Crystal record: Ti5C2N3 (C2/m)

The starting structure is that of TiN (Fm-3m), with 2/5 of the N replaced by C in one ordered arrangement.

How was it computed?
Structure relaxed by PBE in the program Quantum ESPRESSO. Relaxed separately: the machine-learned potential PET-MAD-S 1.6.

Computing times, on virtual CPUs of a shared server
Method | k-points | One run
PBE (Quantum ESPRESSO) | 10×10×10 | 4.1 min on 16 CPUs
PET-MAD-S 1.6 | n/a | under 1 s on 1 CPU
One run is the wall time to compute the 10-atom cell from scratch, at fixed geometry with those k-points, plus any analysis of its bands, orbitals and charges, which differs between methods.

The density of states is a broadened average over interpolated bands, and can be 20% or more from the value at the Fermi level itself. The formation energy's elemental references include diamond-cubic C.

What does the calculation predict?
Formation energy (eV/atom): PBE gives −1.436, PET-MAD-S 1.6 gives −1.659
Volume per atom (Å³): PBE gives 9.80, PET-MAD-S 1.6 gives 9.82
Bulk modulus (GPa): PET-MAD-S 1.6 gives 265
Density of states at E_F (states/eV per atom): PBE gives 0.35

It has no band gap in PBE, and the states at the Fermi level are mainly Ti d.

What has been measured?
A sample of this composition has been made, with a cell that fits Fm-3m (Mathe et al., 2014).

What is known of its stability?
At 0 K, PET-MAD-S 1.6 finds no imaginary vibration in a supercell of 40 atoms.

Where are the atoms?
data_Ti5C2N3
_symmetry_space_group_name_H-M 'C2/m'
_symmetry_Int_Tables_number 12
_cell_length_a 10.049
_cell_length_b 3.026
_cell_length_c 7.415
_cell_angle_alpha 90
_cell_angle_beta 119.6
_cell_angle_gamma 90
loop_
_atom_site_label
_atom_site_fract_x
_atom_site_fract_y
_atom_site_fract_z
C1 0.2002 0 0.7991
N1 0.3995 0 0.5985
N2 0 0 0
Ti1 0.3987 0 0.1009
Ti2 0.2001 0 0.2976
Ti3 0 0 0.5